Orthorhombic Ni3Au3Sn2 from first principles

Ni3Au3Sn2 was modelled from Ni3Cu3Sn2 (Pmm2; itself made from Cu3Sn by substitution) by replacing Cu by Au.

Structure relaxed by PBEsol in the program VASP. Relaxed separately: the machine-learned potential MACE-MPA-0.

Computing times, on virtual CPUs of a shared server
Method | k-points | One run
PBEsol (VASP) | 9×7×8 | 2.2 min on 4 CPUs
r2SCAN (VASP) | 9×7×8 | 4.3 min on 8 CPUs
MACE-MPA-0 | n/a | under 1 s on 1 CPU
One run is the wall time to compute the 8-atom cell from scratch, at fixed geometry with those k-points, plus any analysis of its bands, orbitals and charges, which differs between methods.

The density of states is a broadened average over interpolated bands, and can be 20% or more from the value at the Fermi level itself. The properties listed below are for a state with no moment on Ni.

data_Ni3Au3Sn2
_symmetry_space_group_name_H-M 'Pmm2'
_symmetry_Int_Tables_number 25
_cell_length_a 4.373
_cell_length_b 5.741
_cell_length_c 4.964
_cell_angle_alpha 90
_cell_angle_beta 90
_cell_angle_gamma 90
loop_
_atom_site_label
_atom_site_fract_x
_atom_site_fract_y
_atom_site_fract_z
Ni1 0.5 0.249 0.8253
Ni2 0 0.5 0.6745
Au1 0.5 0 0.3216
Au2 0 0.2642 0.1422
Sn1 0.5 0.5 0.3883
Sn2 0 0 0.6806

At 0 K, MACE-MPA-0 finds a vibration that is very soft or unstable.

Property | PBEsol | MACE-MPA-0
Formation energy (eV/atom) | −0.040 | −0.007
Volume per atom (Å³) | 15.58 | 16.44
Bulk modulus (GPa) | n/a | 106
Density of states at E_F (states/eV per atom) | 0.59 | n/a

It has no band gap in PBEsol, and the states at the Fermi level are mainly Ni d.